Crystal record: Hf2TaRu (P4/mmm)

Hf2TaRu was derived from Hf2MoRu (P4/mmm) by replacing Mo by Ta.

How was it computed?
r2SCAN: meta-GGA DFT (our DFT code), gave the structure
PBEsol: plane-wave DFT (our DFT code), relaxed for itself

Computing times, on virtual CPUs of a shared AMD EPYC server
Method | k-points | One run
r2SCAN (our DFT code) | 11×11×6 | 36 s on 1 CPU
PBEsol (our DFT code) | 11×11×6 | 29 s on 1 CPU
OFR2 (VASP) | 11×11×6 | not given
rSCAN (VASP) | 11×11×6 | not given
HSE06 (our DFT code) | 9×9×5 | 41 s on 4 CPUs
HISS (our DFT code) | 9×9×5 | 46 s on 4 CPUs
One run is the wall time to compute the 4-atom cell from scratch, at fixed geometry with those k-points, plus any analysis of its bands, orbitals and charges, which differs between methods.

The plasma energy is the unscreened one, from the bands' slopes on the Fermi surface, which was sampled on a fine grid of its own, and not on the k-mesh. It is not the plasmon's energy, which is shifted by transitions between bands. Among metals that have been measured, Drude fits to optical data mostly come within 10% of such values for simple and noble metals. They are up to about 40% lower for transition metals and their compounds, and lower still for strongly correlated ones. The mean over directions is a root mean square, and can be far from the value in any one direction: here the values in the basal plane and along c differ by a factor of up to 1.6. Spin-orbit coupling can matter with Hf and Ta: in tests on metals with 5d elements, it lowered the plasma energy by 5% typically and 17% at most. The product ρλ of resistivity and mean free path follows from the Fermi surface alone, which was sampled on a fine grid of its own, and not on the k-mesh. It assumes one mean free path λ for all electrons, and gives neither ρ nor λ by itself. The smaller it is, the less resistivity a thin film's or wire's surfaces add. As a guide to real films it is rough: among metals that have been measured, fits to resistivity against thickness match it for some, and are larger for most, at times tenfold. The mean over directions is a harmonic one, and can be far from the value in any one direction: here the values in the basal plane and along c differ by a factor of up to 2.8. Spin-orbit coupling can matter with Hf and Ta: in tests on W and Pt, it raised ρλ by 10 to 25%.

Where are the atoms?
data_Hf2TaRu
_symmetry_space_group_name_H-M 'P4/mmm'
_symmetry_Int_Tables_number 123
_cell_length_a 3.224
_cell_length_b 3.224
_cell_length_c 7.092
_cell_angle_alpha 90
_cell_angle_beta 90
_cell_angle_gamma 90
loop_
_atom_site_label
_atom_site_fract_x
_atom_site_fract_y
_atom_site_fract_z
Ta1 0.5 0.5 0
Ru1 0.5 0.5 0.5
Hf1 0 0 0.2728

What does the calculation predict?
Property | Method and value
Formation energy (eV/atom) | r2SCAN gives −0.347, PBEsol gives −0.302
Volume per atom (Å³) | r2SCAN gives 18.42, PBEsol gives 17.95
Drude plasma energy (mean over directions), in eV | r2SCAN gives 5.41, PBEsol gives 5.59
Resistivity times mean free path, ρλ (mean over directions), in 10⁻¹⁶ Ω m² | r2SCAN gives 8.54, PBEsol gives 8.21

It has no band gap in r2SCAN, and the states at the Fermi level are mainly Hf d and Ta d. It has none in HSE06 or HISS either.

What is known of its stability?
At 0 K, PBEsol finds an imaginary vibration in a supercell of 128 atoms, which may only come from too few k-points.